Relaxed structures: SiC

Biaxial strain was applied to SiC in the (111) plane. Positive strain is tensile. The atoms and the rest of the lattice relaxed, so that the only stress is the imposed one.

SiC (F-43m), -0.5% biaxial strain in the (111) plane, relaxed in PBEsol (VASP):
{"group": "R3m", "cell": {"a": 3.067, "c": 7.558}, "sites": [["C", "3a", 0, 0, 0.9998], ["Si", "3a", 0, 0, 0.7502]]}

SiC (F-43m), +0.5% biaxial strain in the (111) plane, relaxed in PBEsol (VASP):
{"group": "R3m", "cell": {"a": 3.098, "c": 7.542}, "sites": [["C", "3a", 0, 0, 0.0002], ["Si", "3a", 0, 0, 0.7498]]}

SiC (F-43m), +1% biaxial strain in the (111) plane, other dimensions held, relaxed in PBEsol (VASP):
{"group": "R3m", "cell": {"a": 3.113, "c": 7.55}, "sites": [["C", "3a", 0, 0, 0.0003], ["Si", "3a", 0, 0, 0.7497]]}
